Hf3Ta5N8 (Pmm2)

This crystal was modelled from Hf3Nb5N8 (Pmm2; itself made from NbN by substitution) by replacing Nb by Ta.

The geometry is from PBEsol (420 eV cutoff) under symmetry constraints. Values from the machine-learned potential PET-OMat-S follow a separate relaxation.

Computing times, on virtual CPUs of a shared Intel Xeon (Granite Rapids) server
Method | k-points | One run
PBEsol | 10×3×6 | 2.5 min on 2 CPUs
PET-OMat-S | n/a | under 1 s on 1 CPU
One run is the wall time to compute the 16-atom cell from scratch, at fixed geometry with those k-points, plus any analysis of its bands, orbitals and charges, which differs between methods.

The density of states is a broadened average over interpolated bands, and can be 20% or more from the value at the Fermi level itself.

Orthorhombic, Pmm2 (No. 25), with a = 3.005 Å, b = 10.991 Å, c = 5.214 Å
N 2g (0, 0.3762, 0.991), 2g (0, 0.1218, 0.996), 2h (1/2, 0.3739, 0.509), 2h (1/2, 0.1228, 0.504)
Ta 1a (0, 0, 0.333), 1d (1/2, 1/2, 0.833), 2g (0, 0.2509, 0.667), 1c (1/2, 0, 0.832)
Hf 1b (0, 1/2, 0.336), 2h (1/2, 0.2512, 0.166)

Property | Method and value
Formation energy (eV/atom) | PBEsol gives −1.468, PET-OMat-S gives −1.357
Volume per atom (Å³) | PBEsol gives 10.76, PET-OMat-S gives 11.05
Bulk modulus (GPa) | PET-OMat-S gives 318
Density of states within 0.4 eV of E_F (states/eV per atom) | PBEsol gives 0.28

It has no band gap in PBEsol, and the states at the Fermi level are mainly Ta d and Hf d.

At 0 K, PET-OMat-S finds no imaginary vibration in a supercell of 64 atoms.